Relaxed structures: BaVBiO6

In BaVBiO6, every V atom was replaced by P, Nb, Sb or Ta. Each began in the structure of BaVBiO6, and the atoms and the lattice relaxed within its symmetry.

BaVBiO6 (P312), relaxed in PBEsol+U (VASP):
{"group": "P312", "cell": {"a": 5.369, "c": 5.62}, "sites": [["Ba", "1a", 0, 0, 0], ["Bi", "1f", "2/3", "1/3", 0.5], ["O", "6l", 0.0299, 0.4055, 0.7002], ["V", "1d", "1/3", "2/3", 0.5]]}

BaVBiO6 (P312), relaxed in r2SCAN+D3(BJ)-ATM (our DFT code):
{"group": "P312", "cell": {"a": 5.351, "c": 5.632}, "sites": [["Ba", "1a", 0, 0, 0], ["Bi", "1f", "2/3", "1/3", 0.5], ["O", "6l", 0.0294, 0.4096, 0.6987], ["V", "1d", "1/3", "2/3", 0.5]]}

BaVBiO6 (P312), relaxed in MS-PBEl (VASP):
{"group": "P312", "cell": {"a": 5.408, "c": 5.753}, "sites": [["Ba", "1a", 0, 0, 0], ["Bi", "1f", "2/3", "1/3", 0.5], ["O", "6l", 0.0311, 0.4084, 0.6962], ["V", "1d", "1/3", "2/3", 0.5]]}

BaVBiO6 (P312), relaxed in HSE06 (our DFT code):
{"group": "P312", "cell": {"a": 5.329, "c": 5.681}, "sites": [["Ba", "1a", 0, 0, 0], ["Bi", "1f", "2/3", "1/3", 0.5], ["O", "6l", 0.0287, 0.4096, 0.6946], ["V", "1d", "1/3", "2/3", 0.5]]}

BaVBiO6 (P312), relaxed in r2SCAN0+SOC (our DFT code):
{"group": "P312", "cell": {"a": 5.301, "c": 5.652}, "sites": [["Ba", "1a", 0, 0, 0], ["Bi", "1f", "2/3", "1/3", 0.5], ["O", "6l", 0.0278, 0.4103, 0.6948], ["V", "1d", "1/3", "2/3", 0.5]]}

BaVBiO6 (P312), relaxed in AM05 (SIESTA):
{"group": "P312", "cell": {"a": 5.415, "c": 5.681}, "sites": [["Ba", "1a", 0, 0, 0], ["Bi", "1f", "2/3", "1/3", 0.5], ["O", "6l", 0.036, 0.411, 0.7001], ["V", "1d", "1/3", "2/3", 0.5]]}

BaPBiO6 (P312), relaxed in PBEsol+U (VASP):
{"group": "P312", "cell": {"a": 5.162, "c": 5.664}, "sites": [["Ba", "1a", 0, 0, 0], ["Bi", "1f", "2/3", "1/3", 0.5], ["O", "6l", 0.0549, 0.4085, 0.6845], ["P", "1d", "1/3", "2/3", 0.5]]}

BaPBiO6 (P312), relaxed in r2SCAN+D3(BJ)-ATM (our DFT code):
{"group": "P312", "cell": {"a": 5.141, "c": 5.705}, "sites": [["Ba", "1a", 0, 0, 0], ["Bi", "1f", "2/3", "1/3", 0.5], ["O", "6l", 0.0535, 0.4082, 0.6816], ["P", "1d", "1/3", "2/3", 0.5]]}

BaPBiO6 (P312), relaxed in MS-PBEl (VASP):
{"group": "P312", "cell": {"a": 5.203, "c": 5.773}, "sites": [["Ba", "1a", 0, 0, 0], ["Bi", "1f", "2/3", "1/3", 0.5], ["O", "6l", 0.0554, 0.4097, 0.6813], ["P", "1d", "1/3", "2/3", 0.5]]}

BaPBiO6 (P312), relaxed in r2SCAN0+SOC (our DFT code):
{"group": "P312", "cell": {"a": 5.088, "c": 5.72}, "sites": [["Ba", "1a", 0, 0, 0], ["Bi", "1f", "2/3", "1/3", 0.5], ["O", "6l", 0.0512, 0.4075, 0.6784], ["P", "1d", "1/3", "2/3", 0.5]]}

BaPBiO6 (P312), relaxed in AM05 (SIESTA):
{"group": "P312", "cell": {"a": 5.226, "c": 5.707}, "sites": [["Ba", "1a", 0, 0, 0], ["Bi", "1f", "2/3", "1/3", 0.5], ["O", "6l", 0.0577, 0.4107, 0.6863], ["P", "1d", "1/3", "2/3", 0.5]]}

BaNbBiO6 (P312), relaxed in PBEsol (our DFT code):
{"group": "P312", "cell": {"a": 5.511, "c": 5.617}, "sites": [["Ba", "1a", 0, 0, 0], ["Bi", "1f", "2/3", "1/3", 0.5], ["Nb", "1d", "1/3", "2/3", 0.5], ["O", "6l", 0.0154, 0.3972, 0.7046]]}

BaNbBiO6 (P312), relaxed in PBEsol+U (VASP):
{"group": "P312", "cell": {"a": 5.515, "c": 5.609}, "sites": [["Ba", "1a", 0, 0, 0], ["Bi", "1f", "2/3", "1/3", 0.5], ["Nb", "1d", "1/3", "2/3", 0.5], ["O", "6l", 0.0159, 0.3973, 0.705]]}

BaNbBiO6 (P312), relaxed in r2SCAN+D3(BJ)-ATM (our DFT code):
{"group": "P312", "cell": {"a": 5.513, "c": 5.63}, "sites": [["Ba", "1a", 0, 0, 0], ["Bi", "1f", "2/3", "1/3", 0.5], ["Nb", "1d", "1/3", "2/3", 0.5], ["O", "6l", 0.0136, 0.3984, 0.7036]]}

BaNbBiO6 (P312), relaxed in MS-PBEl (VASP):
{"group": "P312", "cell": {"a": 5.56, "c": 5.762}, "sites": [["Ba", "1a", 0, 0, 0], ["Bi", "1f", "2/3", "1/3", 0.5], ["Nb", "1d", "1/3", "2/3", 0.5], ["O", "6l", 0.0164, 0.3991, 0.7008]]}

BaNbBiO6 (P312), relaxed in HSE06 (our DFT code):
{"group": "P312", "cell": {"a": 5.493, "c": 5.689}, "sites": [["Ba", "1a", 0, 0, 0], ["Bi", "1f", "2/3", "1/3", 0.5], ["Nb", "1d", "1/3", "2/3", 0.5], ["O", "6l", 0.0128, 0.3976, 0.6992]]}

BaNbBiO6 (P312), relaxed in r2SCAN0+SOC (our DFT code):
{"group": "P312", "cell": {"a": 5.469, "c": 5.656}, "sites": [["Ba", "1a", 0, 0, 0], ["Bi", "1f", "2/3", "1/3", 0.5], ["Nb", "1d", "1/3", "2/3", 0.5], ["O", "6l", 0.0116, 0.3979, 0.6995]]}

BaNbBiO6 (P312), relaxed in AM05 (SIESTA):
{"group": "P312", "cell": {"a": 5.569, "c": 5.702}, "sites": [["Ba", "1a", 0, 0, 0], ["Bi", "1f", "2/3", "1/3", 0.5], ["Nb", "1d", "1/3", "2/3", 0.5], ["O", "6l", 0.0201, 0.3999, 0.705]]}

BaSbBiO6 (P312), relaxed in PBEsol+U (VASP):
{"group": "P312", "cell": {"a": 5.478, "c": 5.728}, "sites": [["Ba", "1a", 0, 0, 0], ["Bi", "1f", "2/3", "1/3", 0.5], ["O", "6l", 0.0147, 0.3886, 0.7027], ["Sb", "1d", "1/3", "2/3", 0.5]]}

BaSbBiO6 (P312), relaxed in r2SCAN+D3(BJ)-ATM (our DFT code):
{"group": "P312", "cell": {"a": 5.461, "c": 5.751}, "sites": [["Ba", "1a", 0, 0, 0], ["Bi", "1f", "2/3", "1/3", 0.5], ["O", "6l", 0.0147, 0.3901, 0.6998], ["Sb", "1d", "1/3", "2/3", 0.5]]}

BaSbBiO6 (P312), relaxed in MS-PBEl (VASP):
{"group": "P312", "cell": {"a": 5.52, "c": 5.862}, "sites": [["Ba", "1a", 0, 0, 0], ["Bi", "1f", "2/3", "1/3", 0.5], ["O", "6l", 0.0157, 0.3902, 0.6988], ["Sb", "1d", "1/3", "2/3", 0.5]]}

BaSbBiO6 (P312), relaxed in r2SCAN0+SOC (our DFT code):
{"group": "P312", "cell": {"a": 5.413, "c": 5.767}, "sites": [["Ba", "1a", 0, 0, 0], ["Bi", "1f", "2/3", "1/3", 0.5], ["O", "6l", 0.0135, 0.3897, 0.6955], ["Sb", "1d", "1/3", "2/3", 0.5]]}

BaSbBiO6 (P312), relaxed in AM05 (SIESTA):
{"group": "P312", "cell": {"a": 5.559, "c": 5.798}, "sites": [["Ba", "1a", 0, 0, 0], ["Bi", "1f", "2/3", "1/3", 0.5], ["O", "6l", 0.0152, 0.391, 0.7055], ["Sb", "1d", "1/3", "2/3", 0.5]]}

BaTaBiO6 (P312), relaxed in PBEsol (our DFT code):
{"group": "P312", "cell": {"a": 5.51, "c": 5.627}, "sites": [["Ba", "1a", 0, 0, 0], ["Bi", "1f", "2/3", "1/3", 0.5], ["O", "6l", 0.0156, 0.3967, 0.7042], ["Ta", "1d", "1/3", "2/3", 0.5]]}

BaTaBiO6 (P312), relaxed in PBEsol+U (VASP):
{"group": "P312", "cell": {"a": 5.517, "c": 5.622}, "sites": [["Ba", "1a", 0, 0, 0], ["Bi", "1f", "2/3", "1/3", 0.5], ["O", "6l", 0.0157, 0.3963, 0.7047], ["Ta", "1d", "1/3", "2/3", 0.5]]}

BaTaBiO6 (P312), relaxed in r2SCAN+D3(BJ)-ATM (our DFT code):
{"group": "P312", "cell": {"a": 5.509, "c": 5.641}, "sites": [["Ba", "1a", 0, 0, 0], ["Bi", "1f", "2/3", "1/3", 0.5], ["O", "6l", 0.0142, 0.3979, 0.7029], ["Ta", "1d", "1/3", "2/3", 0.5]]}

BaTaBiO6 (P312), relaxed in MS-PBEl (VASP):
{"group": "P312", "cell": {"a": 5.557, "c": 5.774}, "sites": [["Ba", "1a", 0, 0, 0], ["Bi", "1f", "2/3", "1/3", 0.5], ["O", "6l", 0.0166, 0.3982, 0.7004], ["Ta", "1d", "1/3", "2/3", 0.5]]}

BaTaBiO6 (P312), relaxed in HSE06 (our DFT code):
{"group": "P312", "cell": {"a": 5.496, "c": 5.699}, "sites": [["Ba", "1a", 0, 0, 0], ["Bi", "1f", "2/3", "1/3", 0.5], ["O", "6l", 0.0125, 0.3965, 0.6989], ["Ta", "1d", "1/3", "2/3", 0.5]]}

BaTaBiO6 (P312), relaxed in r2SCAN0+SOC (our DFT code):
{"group": "P312", "cell": {"a": 5.468, "c": 5.667}, "sites": [["Ba", "1a", 0, 0, 0], ["Bi", "1f", "2/3", "1/3", 0.5], ["O", "6l", 0.0117, 0.397, 0.699], ["Ta", "1d", "1/3", "2/3", 0.5]]}

BaTaBiO6 (P312), relaxed in AM05 (SIESTA):
{"group": "P312", "cell": {"a": 5.566, "c": 5.709}, "sites": [["Ba", "1a", 0, 0, 0], ["Bi", "1f", "2/3", "1/3", 0.5], ["O", "6l", 0.021, 0.3999, 0.7042], ["Ta", "1d", "1/3", "2/3", 0.5]]}

BaPBiO6 (P312), held on the lattice of BaVBiO6, relaxed in r2SCAN (our DFT code):
{"group": "P312", "cell": {"a": 5.358, "c": 5.669}, "sites": [["Ba", "1a", 0, 0, 0], ["Bi", "1f", "2/3", "1/3", 0.5], ["O", "6l", 0.0557, 0.4163, 0.6825], ["P", "1d", "1/3", "2/3", 0.5]]}

BaPBiO6 (P312), held on the lattice of BaVBiO6, relaxed in PBEsol (our DFT code):
{"group": "P312", "cell": {"a": 5.355, "c": 5.608}, "sites": [["Ba", "1a", 0, 0, 0], ["Bi", "1f", "2/3", "1/3", 0.5], ["O", "6l", 0.0568, 0.4161, 0.6857], ["P", "1d", "1/3", "2/3", 0.5]]}

BaPBiO6 (P312), held on the lattice of BaVBiO6, relaxed in PBEsol+U (VASP):
{"group": "P312", "cell": {"a": 5.369, "c": 5.62}, "sites": [["Ba", "1a", 0, 0, 0], ["Bi", "1f", "2/3", "1/3", 0.5], ["O", "6l", 0.0572, 0.4163, 0.6855], ["P", "1d", "1/3", "2/3", 0.5]]}

BaPBiO6 (P312), held on the lattice of BaVBiO6, relaxed in r2SCAN+D3(BJ)-ATM (our DFT code):
{"group": "P312", "cell": {"a": 5.351, "c": 5.631}, "sites": [["Ba", "1a", 0, 0, 0], ["Bi", "1f", "2/3", "1/3", 0.5], ["O", "6l", 0.0556, 0.4162, 0.6836], ["P", "1d", "1/3", "2/3", 0.5]]}

BaPBiO6 (P312), held on the lattice of BaVBiO6, relaxed in MS-PBEl (VASP):
{"group": "P312", "cell": {"a": 5.408, "c": 5.754}, "sites": [["Ba", "1a", 0, 0, 0], ["Bi", "1f", "2/3", "1/3", 0.5], ["O", "6l", 0.0578, 0.4173, 0.6817], ["P", "1d", "1/3", "2/3", 0.5]]}

BaPBiO6 (P312), held on the lattice of BaVBiO6, relaxed in HSE06 (our DFT code):
{"group": "P312", "cell": {"a": 5.329, "c": 5.681}, "sites": [["Ba", "1a", 0, 0, 0], ["Bi", "1f", "2/3", "1/3", 0.5], ["O", "6l", 0.0533, 0.4158, 0.6803], ["P", "1d", "1/3", "2/3", 0.5]]}

BaPBiO6 (P312), held on the lattice of BaVBiO6, relaxed in r2SCAN0+SOC (our DFT code):
{"group": "P312", "cell": {"a": 5.301, "c": 5.652}, "sites": [["Ba", "1a", 0, 0, 0], ["Bi", "1f", "2/3", "1/3", 0.5], ["O", "6l", 0.0525, 0.4157, 0.6799], ["P", "1d", "1/3", "2/3", 0.5]]}

BaPBiO6 (P312), held on the lattice of BaVBiO6, relaxed in AM05 (SIESTA):
{"group": "P312", "cell": {"a": 5.416, "c": 5.682}, "sites": [["Ba", "1a", 0, 0, 0], ["Bi", "1f", "2/3", "1/3", 0.5], ["O", "6l", 0.06, 0.4178, 0.687], ["P", "1d", "1/3", "2/3", 0.5]]}
